Computed properties of V5Al (P4/mmm)

V5Al was derived from Cr5Al (P4/mmm) by replacing Cr by V.

Our DFT code relaxed the cell in r2SCAN, with our DFT code's soft PAW datasets, plane waves to 500 eV, Gaussian smearing of 0.1 eV. That geometry also served for the hybrid HSE06 (VASP). A copy was also relaxed with PBEsol (our DFT code) and the machine-learned potential PET-OMat-S.

Computing times, on virtual CPUs of a shared AMD EPYC server
Method | k-points | One run
r2SCAN (our DFT code) | 14×14×5 | 35 s on 1 CPU
PBEsol (our DFT code) | 14×14×5 | 27 s on 1 CPU
LAK (VASP) | 14×14×5 | not given
HSE06 (VASP) | 12×12×4 | not given
PET-OMat-S | n/a | under 1 s on 1 CPU
PBEsol+DMFT (w2dynamics) | 16×16×6 | not given
One run is the wall time to compute the 6-atom cell from scratch, at fixed geometry with those k-points, plus any analysis of its bands, orbitals and charges, which differs between methods. HSE06 (VASP) takes its exact exchange from every second k-point along each axis. DMFT's k-points and times are for primitive cells, which can have fewer atoms, and one run covers its bands and all the iterations of its loop.

HSE06 tends to make a metal's bands too wide and its moments too large, so a GGA is often nearer to measurement. The density of states is a broadened average over interpolated bands, and can be 20% or more from the value at the Fermi level itself.

data_V5Al
_symmetry_space_group_name_H-M 'P4/mmm'
_symmetry_Int_Tables_number 123
_cell_length_a 3.061
_cell_length_b 3.061
_cell_length_c 8.707
_cell_angle_alpha 90
_cell_angle_beta 90
_cell_angle_gamma 90
loop_
_atom_site_label
_atom_site_fract_x
_atom_site_fract_y
_atom_site_fract_z
Al1 0.5 0.5 0.5
V1 0 0 0
V2 0 0 0.3183
V3 0.5 0.5 0.1706

At 0 K, r2SCAN finds no imaginary vibration at the zone centre.

Formation energy (eV/atom): r2SCAN gives −0.120, PBEsol gives −0.095, PET-OMat-S gives −0.094
Volume per atom (Å³): r2SCAN gives 13.60, PBEsol gives 13.32, PET-OMat-S gives 13.85
Bulk modulus (GPa): PBEsol gives 175, PET-OMat-S gives 157
Density of states at E_F (states/eV per atom): r2SCAN gives 0.95, HSE06 gives 0.57, PBEsol gives 0.99
Shear modulus (GPa): PBEsol gives 43, PET-OMat-S gives 40
Debye temperature from elasticity (K): PBEsol gives 385, PET-OMat-S gives 375
Highest phonon at Γ (cm⁻¹): r2SCAN gives 344, PBEsol gives 342, PET-OMat-S gives 324

It has no band gap in r2SCAN, and the states at the Fermi level are mainly V d. It has none in HSE06 either. The hybrid HSE06 in our DFT code has no result, as its electronic state failed the program's own checks. Dynamical mean-field theory (PBEsol+DMFT in w2dynamics; U = 4.9 eV and J = 0.64 eV on V d) describes the paramagnet at 600 K. Such results depend on U and J. The paramagnet is a Fermi liquid. It has a mass enhancement of 1.3 and no large unscreened d moment.